RbSnScF6 (P1)

RbSnScF6 was derived from CsSnAlF6 (P1) by replacing Cs by Rb, then replacing Al by Sc.

The geometry is from PBEsol (420 eV cutoff). Single-point runs followed with the hybrid HSE06 and the hybrid RS-DDH.

Computing times, on virtual CPUs of a shared AMD EPYC server
Method | k-points | One run
PBEsol | 5×5×5 | 70 s on 1 CPU
r2SCAN | 5×5×5 | 37 s on 1 CPU
HSE06 | 3×3×3 | 42 s on 1 CPU
RS-DDH | 3×3×3 | 54 s on 1 CPU
One run is the wall time to compute the 9-atom cell from scratch, at fixed geometry with those k-points, plus any analysis of its bands, orbitals and charges, which differs between methods. One run of RS-DDH leaves out the run for its permittivity.

RS-DDH is a range-separated dielectric-dependent hybrid on PBE, with a quarter of exact exchange within the Thomas-Fermi range and a share 1/ε∞ beyond it. By the cell's electronic permittivity in r2SCAN, 1/ε∞ is 41.5%.

The crystal is triclinic (P1). Its primitive cell in extended XYZ format, in Å:
9
Lattice="5.9118 -0.0132 -0.048 2.8064 5.1879 -0.0718 -0.0464 -0.042 5.1456" pbc="T T T"
F 7.224 2.633 3.892
F 1.707 1.236 1.558
F 3.277 3.631 2.115
F 2.786 0.039 3.905
F 4.404 2.662 4.17
F 4.606 1.267 2.062
Sc 2.86 1.813 2.955
Sn 5.558 3.367 2.464
Rb 5.791 -0.007 4.978

Sc has 6 F at 1.90 to 2.14 Å; Sn has 5 F at 2.18 to 2.34 Å.

Property | Method and value
Band gap (eV) | PBEsol gives 4.51, HSE06 gives 5.81, RS-DDH gives 7.72
Formation energy (eV/atom) | PBEsol gives −3.127
Volume per atom (Å³) | PBEsol gives 17.55
Bulk modulus (GPa) | PBEsol gives 14
Harmonic-mean electron mass (m_e) | PBEsol gives 0.988
Harmonic-mean hole mass (m_e) | PBEsol gives 2.88
Mean electronic permittivity | PBEsol gives 2.53
Shear modulus (GPa) | PBEsol gives 8
Debye temperature from elasticity (K) | PBEsol gives 184
Highest TO phonon at Γ (cm⁻¹) | PBEsol gives 562

In PBEsol the gap is indirect; the valence edge is mainly Sn s and F p; the conduction edge is mainly Sn p and Sc d.

At 0 K, PBEsol finds a vibration that is very soft or unstable. r2SCAN in a DFT program and the machine-learned potential PET-MAD-S 1.6 relax the crystal into a higher symmetry, or very nearly so.